Relaxed structures: ScAlN2

One point defect at a time was put into ScAlN2: N vacancy (next to 1 Al and 3 Sc); Al vacancy; F interstitial. The perfect cell has 28 atoms. Its lattice was held, and the atoms relaxed.

A neutral N vacancy (next to 1 Al and 3 Sc) in ScAlN2 (R3m), 28-atom cell, spin-polarized, relaxed in LDA (Quantum ESPRESSO):
{"group": "R3", "cell": {"a": 8.525, "c": 16.064}, "sites": [["Al", "3a", 0, 0, 0.0007], ["Al", "9b", 0.0488, 0.2391, 0.666], ["Al", "9b", 0.1433, 0.7154, 0.9991], ["N", "3a", 0, 0, 0.3679], ["N", "9b", 0.0473, 0.2388, 0.0357], ["N", "9b", 0.0505, 0.2413, 0.5483], ["N", "9b", 0.1426, 0.7208, 0.8816], ["N", "9b", 0.1429, 0.715, 0.3695], ["Sc", "3a", 0, 0, 0.4996], ["Sc", "9b", 0.0518, 0.2387, 0.1669], ["Sc", "9b", 0.1472, 0.7139, 0.4996]]}

A neutral Al vacancy in ScAlN2 (R3m), 28-atom cell, spin-polarized, relaxed in LDA (Quantum ESPRESSO):
{"group": "R3", "cell": {"a": 8.525, "c": 16.064}, "sites": [["Al", "9b", 0.0386, 0.2268, 0.6653], ["Al", "9b", 0.1398, 0.7057, 0.9968], ["N", "3a", 0, 0, 0.3668], ["N", "3a", 0, 0, 0.8703], ["N", "9b", 0.0368, 0.4309, 0.7085], ["N", "9b", 0.0438, 0.2334, 0.5496], ["N", "9b", 0.1367, 0.7057, 0.3688], ["N", "9b", 0.1401, 0.7103, 0.8811], ["Sc", "3a", 0, 0, 0.4976], ["Sc", "9b", 0.0451, 0.2389, 0.1679], ["Sc", "9b", 0.143, 0.7168, 0.5008]]}

A neutral F interstitial in ScAlN2 (R3m), 28-atom cell, spin-polarized, relaxed in LDA (Quantum ESPRESSO):
{"group": "R3", "cell": {"a": 8.525, "c": 16.064}, "sites": [["Al", "3a", 0, 0, 0.4325], ["Al", "9b", 0.0431, 0.2333, 0.0977], ["Al", "9b", 0.1413, 0.711, 0.4327], ["F", "3a", 0, 0, 0.5477], ["N", "3a", 0, 0, 0.3153], ["N", "3a", 0, 0, 0.8011], ["N", "9b", 0.0457, 0.2353, 0.9808], ["N", "9b", 0.0497, 0.251, 0.4628], ["N", "9b", 0.1364, 0.7128, 0.3172], ["N", "9b", 0.1415, 0.7104, 0.8027], ["Sc", "3a", 0, 0, 0.9316], ["Sc", "9b", 0.046, 0.2355, 0.5992], ["Sc", "9b", 0.1451, 0.7169, 0.9337]]}
